Relaxed structures: VSnS2Se2

Biaxial strain was applied to VSnS2Se2 in the (0001) plane. Positive strain is tensile. Indices refer to the conventional cell of the ordered crystal (P3m1). The atoms and the rest of the lattice relaxed, so that the only stress is the imposed one.

VSnS2Se2 (P3m1), spin-polarized, unstable to distortion according to a learned potential, relaxed in PBE+D3(BJ) (VASP):
{"group": "P3m1", "cell": {"a": 3.549, "c": 11.775}, "sites": [["S", "1b", "1/3", "2/3", 0.011], ["S", "1b", "1/3", "2/3", 0.4911], ["Se", "1a", 0, 0, 0.7641], ["Se", "1c", "2/3", "1/3", 0.2465], ["Sn", "1c", "2/3", "1/3", 0.6209], ["V", "1a", 0, 0, 0.1163]]}

VSnS2Se2 (P3m1), -1% biaxial strain in the (0001) plane, spin-polarized, relaxed in PBE+D3(BJ) (VASP):
{"group": "P3m1", "cell": {"a": 3.513, "c": 11.859}, "sites": [["S", "1b", "1/3", "2/3", 0.0102], ["S", "1b", "1/3", "2/3", 0.4913], ["Se", "1a", 0, 0, 0.7646], ["Se", "1c", "2/3", "1/3", 0.2465], ["Sn", "1c", "2/3", "1/3", 0.6212], ["V", "1a", 0, 0, 0.1163]]}

VSnS2Se2 (P3m1), +1% biaxial strain in the (0001) plane, spin-polarized, relaxed in PBE+D3(BJ) (VASP):
{"group": "P3m1", "cell": {"a": 3.584, "c": 11.671}, "sites": [["S", "1b", "1/3", "2/3", 0.0122], ["S", "1b", "1/3", "2/3", 0.4903], ["Se", "1a", 0, 0, 0.7636], ["Se", "1c", "2/3", "1/3", 0.2469], ["Sn", "1c", "2/3", "1/3", 0.6204], ["V", "1a", 0, 0, 0.1167]]}

VSnS2Se2 (P3m1), +2% biaxial strain in the (0001) plane, spin-polarized, relaxed in PBE+D3(BJ) (VASP):
{"group": "P3m1", "cell": {"a": 3.62, "c": 11.535}, "sites": [["S", "1b", "1/3", "2/3", 0.0131], ["S", "1b", "1/3", "2/3", 0.4891], ["Se", "1a", 0, 0, 0.7635], ["Se", "1c", "2/3", "1/3", 0.2473], ["Sn", "1c", "2/3", "1/3", 0.6198], ["V", "1a", 0, 0, 0.1172]]}

VSnS2Se2 (P3m1), +2% biaxial strain in the (0001) plane, other dimensions held, spin-polarized, relaxed in PBE+D3(BJ) (VASP):
{"group": "P3m1", "cell": {"a": 3.62, "c": 11.776}, "sites": [["S", "1b", "1/3", "2/3", 0.0145], ["S", "1b", "1/3", "2/3", 0.4923], ["Se", "1a", 0, 0, 0.7615], ["Se", "1c", "2/3", "1/3", 0.2449], ["Sn", "1c", "2/3", "1/3", 0.6204], ["V", "1a", 0, 0, 0.1164]]}
